Relaxed structures: TiPtGe2

Superlattices of TiPtGe2 and TiPtSi2 were built with (100) interfaces. Each has n planes of Ge and then n of Si, and n was varied. Indices refer to the conventional cell of the ordered crystal (Pmn21). Each stands free: its atoms and lattice relaxed, so the two kinds of layer share one in-plane lattice. The two pure crystals are given unstrained, in the same structure.

TiPtGe2 (Pmn21), relaxed in LAK (VASP):
{"group": "Pmn2_1", "cell": {"a": 3.726, "b": 5.705, "c": 6.46}, "sites": [["Ge", "2a", 0, 0.4259, 0.0769], ["Ge", "2a", 0, 0.9048, 0.4257], ["Pt", "2a", 0, 0.256, 0.6848], ["Ti", "2a", 0, 0.771, 0.8126]]}

TiPtGe2 (Pmn21), relaxed in optB88-vdW (CP2K):
{"group": "Pmn2_1", "cell": {"a": 3.78, "b": 5.745, "c": 6.379}, "sites": [["Ge", "2a", 0, 0.4309, 0.0833], ["Ge", "2a", 0, 0.9072, 0.4196], ["Pt", "2a", 0, 0.2577, 0.681], ["Ti", "2a", 0, 0.7741, 0.816]]}

TiPtSiGe (Pm), 1 + 1 superlattice, relaxed in LAK (VASP):
{"group": "Pm", "cell": {"a": 5.614, "b": 3.638, "c": 6.409, "beta": 90.94}, "sites": [["Ge", "1a", 0.1026, 0, 0.4288], ["Ge", "1a", 0.5848, 0, 0.0732], ["Pt", "1a", 0.74, 0, 0.6886], ["Pt", "1b", 0.2527, 0.5, 0.1798], ["Si", "1b", 0.422, 0.5, 0.5719], ["Si", "1b", 0.8981, 0.5, 0.9282], ["Ti", "1a", 0.2283, 0, 0.8134], ["Ti", "1b", 0.7715, 0.5, 0.3161]]}

TiPtSiGe (Pm), 1 + 1 superlattice, relaxed in optB88-vdW (CP2K):
{"group": "Pm", "cell": {"a": 5.642, "b": 3.682, "c": 6.358, "beta": 91.24}, "sites": [["Ge", "1a", 0.0996, 0, 0.4245], ["Ge", "1a", 0.5798, 0, 0.0788], ["Pt", "1a", 0.7385, 0, 0.686], ["Pt", "1b", 0.254, 0.5, 0.1766], ["Si", "1b", 0.4285, 0.5, 0.5776], ["Si", "1b", 0.9004, 0.5, 0.924], ["Ti", "1a", 0.2262, 0, 0.814], ["Ti", "1b", 0.773, 0.5, 0.3185]]}

TiPtSiGe (P21), 2 + 2 superlattice, relaxed in optB88-vdW (CP2K):
{"group": "P2_1", "cell": {"a": 5.635, "b": 6.358, "c": 7.369, "beta": 90.07}, "sites": [["Ge", "2a", 0.0951, 0.579, 0.6259], ["Ge", "2a", 0.4278, 0.4172, 0.3739], ["Pt", "2a", 0.2557, 0.8188, 0.8858], ["Pt", "2a", 0.2624, 0.8168, 0.3613], ["Si", "2a", 0.1032, 0.5723, 0.1223], ["Si", "2a", 0.4192, 0.427, 0.8788], ["Ti", "2a", 0.2251, 0.1852, 0.6325], ["Ti", "2a", 0.228, 0.1836, 0.1196]]}

TiPtSi2 (Pmn21), relaxed in LAK (VASP):
{"group": "Pmn2_1", "cell": {"a": 3.55, "b": 5.526, "c": 6.359}, "sites": [["Pt", "2a", 0, 0.2581, 0.6857], ["Si", "2a", 0, 0.4099, 0.0672], ["Si", "2a", 0, 0.8908, 0.4315], ["Ti", "2a", 0, 0.7719, 0.8155]]}

TiPtSi2 (Pmn21), relaxed in optB88-vdW (CP2K):
{"group": "Pmn2_1", "cell": {"a": 3.588, "b": 5.545, "c": 6.316}, "sites": [["Pt", "2a", 0, 0.2592, 0.6831], ["Si", "2a", 0, 0.4158, 0.0725], ["Si", "2a", 0, 0.8942, 0.4283], ["Ti", "2a", 0, 0.7729, 0.8161]]}
